Relaxed structures: Ba2LaRuO6

In Ba2LaRuO6, one Ru atom in 4 was replaced by Sn, Te or W. All runs used one cell of 40 atoms, in which the atoms and the lattice relaxed.

Ba2LaRuO6 (R-3), spin-polarized, not the ground state, relaxed in r2SCANh:
{"group": "R-3", "cell": {"a": 6.068, "c": 14.657}, "sites": [["Ba", "6c", 0, 0, 0.2518], ["La", "3a", 0, 0, 0], ["O", "18f", 0.0337, 0.5601, 0.2432], ["Ru", "3b", 0, 0, 0.5]]}

Sn substituting for Ru in Ba2LaRuO6 (R-3), 1 in 4, spin-polarized, not the ground state, relaxed in r2SCAN:
{"group": "R-3", "cell": {"a": 12.219, "c": 14.738}, "sites": [["Ba", "6c", 0, 0, 0.2564], ["Ba", "18f", 0.0012, 0.5013, 0.7494], ["La", "3a", 0, 0, 0], ["La", "9e", 0, 0.5, 0], ["O", "18f", 0.0131, 0.28, 0.7631], ["O", "18f", 0.0232, 0.7847, 0.7526], ["O", "18f", 0.0448, 0.8896, 0.4191], ["O", "18f", 0.0764, 0.1843, 0.9101], ["Ru", "9d", 0, 0.5, 0.5], ["Sn", "3b", 0, 0, 0.5]]}

Sn substituting for Ru in Ba2LaRuO6 (R-3), 1 in 4, spin-polarized, not the ground state, relaxed in PBEsol:
{"group": "R-3", "cell": {"a": 12.146, "c": 14.583}, "sites": [["Ba", "6c", 0, 0, 0.2573], ["Ba", "18f", 0.0025, 0.5017, 0.7487], ["La", "3a", 0, 0, 0], ["La", "9e", 0, 0.5, 0], ["O", "18f", 0.0125, 0.2822, 0.7632], ["O", "18f", 0.0235, 0.7874, 0.7518], ["O", "18f", 0.041, 0.8858, 0.418], ["O", "18f", 0.0747, 0.1844, 0.9108], ["Ru", "9d", 0, 0.5, 0.5], ["Sn", "3b", 0, 0, 0.5]]}

Sn substituting for Ru in Ba2LaRuO6 (R-3), 1 in 4, spin-polarized, not the ground state, relaxed in r2SCAN+rVV10:
{"group": "R-3", "cell": {"a": 12.182, "c": 14.672}, "sites": [["Ba", "6c", 0, 0, 0.2562], ["Ba", "18f", 0.0015, 0.5013, 0.7495], ["La", "3a", 0, 0, 0], ["La", "9e", 0, 0.5, 0], ["O", "18f", 0.013, 0.2804, 0.763], ["O", "18f", 0.0232, 0.7851, 0.7524], ["O", "18f", 0.0441, 0.8889, 0.419], ["O", "18f", 0.0761, 0.1841, 0.9102], ["Ru", "9d", 0, 0.5, 0.5], ["Sn", "3b", 0, 0, 0.5]]}

Sn substituting for Ru in Ba2LaRuO6 (R-3), 1 in 4, spin-polarized, not the ground state, relaxed in HSE06:
{"group": "R-3", "cell": {"a": 12.176, "c": 14.7}, "sites": [["Ba", "6c", 0, 0, 0.2575], ["Ba", "18f", 0.0014, 0.5016, 0.7495], ["La", "3a", 0, 0, 0], ["La", "9e", 0, 0.5, 0], ["O", "18f", 0.0131, 0.2802, 0.7641], ["O", "18f", 0.0239, 0.7849, 0.7523], ["O", "18f", 0.0439, 0.8888, 0.419], ["O", "18f", 0.0773, 0.185, 0.9101], ["Ru", "9d", 0, 0.5, 0.5], ["Sn", "3b", 0, 0, 0.5]]}

Sn substituting for Ru in Ba2LaRuO6 (R-3), 1 in 4, spin-polarized, not the ground state, relaxed in r2SCANh:
{"group": "R-3", "cell": {"a": 12.187, "c": 14.715}, "sites": [["Ba", "6c", 0, 0, 0.2565], ["Ba", "18f", 0.0011, 0.5012, 0.7497], ["La", "3a", 0, 0, 0], ["La", "9e", 0, 0.5, 0], ["O", "18f", 0.0131, 0.2794, 0.7633], ["O", "18f", 0.0233, 0.784, 0.7527], ["O", "18f", 0.0453, 0.8902, 0.4194], ["O", "18f", 0.0772, 0.1845, 0.9099], ["Ru", "9d", 0, 0.5, 0.5], ["Sn", "3b", 0, 0, 0.5]]}

Te substituting for Ru in Ba2LaRuO6 (R-3), 1 in 4, spin-polarized, not the ground state, relaxed in r2SCAN:
{"group": "R-3", "cell": {"a": 12.178, "c": 14.742}, "sites": [["Ba", "6c", 0, 0, 0.2455], ["Ba", "18f", 0.0095, 0.5036, 0.7466], ["La", "3a", 0, 0, 0], ["La", "9e", 0, 0.5, 0], ["O", "18f", 0.0126, 0.2757, 0.759], ["O", "18f", 0.0173, 0.7783, 0.7542], ["O", "18f", 0.0463, 0.8998, 0.4244], ["O", "18f", 0.0755, 0.1817, 0.9106], ["Ru", "9d", 0, 0.5, 0.5], ["Te", "3b", 0, 0, 0.5]]}

Te substituting for Ru in Ba2LaRuO6 (R-3), 1 in 4, spin-polarized, not the ground state, relaxed in PBEsol:
{"group": "R-3", "cell": {"a": 12.104, "c": 14.586}, "sites": [["Ba", "6c", 0, 0, 0.2458], ["Ba", "18f", 0.0103, 0.5036, 0.7459], ["La", "3a", 0, 0, 0], ["La", "9e", 0, 0.5, 0], ["O", "18f", 0.0122, 0.2781, 0.7591], ["O", "18f", 0.0178, 0.7813, 0.7534], ["O", "18f", 0.0423, 0.8953, 0.4233], ["O", "18f", 0.0737, 0.1817, 0.911], ["Ru", "9d", 0, 0.5, 0.5], ["Te", "3b", 0, 0, 0.5]]}

Te substituting for Ru in Ba2LaRuO6 (R-3), 1 in 4, spin-polarized, not the ground state, relaxed in r2SCAN+rVV10:
{"group": "R-3", "cell": {"a": 12.139, "c": 14.678}, "sites": [["Ba", "6c", 0, 0, 0.2457], ["Ba", "18f", 0.0096, 0.5037, 0.7468], ["La", "3a", 0, 0, 0], ["La", "9e", 0, 0.5, 0], ["O", "18f", 0.0122, 0.2759, 0.7593], ["O", "18f", 0.0176, 0.779, 0.7538], ["O", "18f", 0.0455, 0.8989, 0.4242], ["O", "18f", 0.0754, 0.1816, 0.9106], ["Ru", "9d", 0, 0.5, 0.5], ["Te", "3b", 0, 0, 0.5]]}

W substituting for Ru in Ba2LaRuO6 (R-3), 1 in 4, spin-polarized, not the ground state, relaxed in r2SCAN:
{"group": "R-3", "cell": {"a": 12.179, "c": 14.716}, "sites": [["Ba", "6c", 0, 0, 0.2471], ["Ba", "18f", 0.0095, 0.5043, 0.7469], ["La", "3a", 0, 0, 0], ["La", "9e", 0, 0.5, 0], ["O", "18f", 0.0108, 0.2763, 0.761], ["O", "18f", 0.0192, 0.7807, 0.7523], ["O", "18f", 0.0412, 0.8963, 0.4244], ["O", "18f", 0.0767, 0.1819, 0.9107], ["Ru", "9d", 0, 0.5, 0.5], ["W", "3b", 0, 0, 0.5]]}

W substituting for Ru in Ba2LaRuO6 (R-3), 1 in 4, spin-polarized, not the ground state, relaxed in PBEsol:
{"group": "R-3", "cell": {"a": 12.1, "c": 14.553}, "sites": [["Ba", "6c", 0, 0, 0.2478], ["Ba", "18f", 0.0099, 0.5044, 0.7462], ["La", "3a", 0, 0, 0], ["La", "9e", 0, 0.5, 0], ["O", "18f", 0.0105, 0.2786, 0.761], ["O", "18f", 0.0196, 0.7834, 0.7516], ["O", "18f", 0.0377, 0.8928, 0.4235], ["O", "18f", 0.0748, 0.182, 0.9111], ["Ru", "9d", 0, 0.5, 0.5], ["W", "3b", 0, 0, 0.5]]}

W substituting for Ru in Ba2LaRuO6 (R-3), 1 in 4, spin-polarized, not the ground state, relaxed in r2SCAN+rVV10:
{"group": "R-3", "cell": {"a": 12.14, "c": 14.65}, "sites": [["Ba", "6c", 0, 0, 0.2473], ["Ba", "18f", 0.0097, 0.5044, 0.747], ["La", "3a", 0, 0, 0], ["La", "9e", 0, 0.5, 0], ["O", "18f", 0.0104, 0.2766, 0.7613], ["O", "18f", 0.0195, 0.7814, 0.7519], ["O", "18f", 0.0403, 0.8953, 0.4242], ["O", "18f", 0.0767, 0.1819, 0.9107], ["Ru", "9d", 0, 0.5, 0.5], ["W", "3b", 0, 0, 0.5]]}
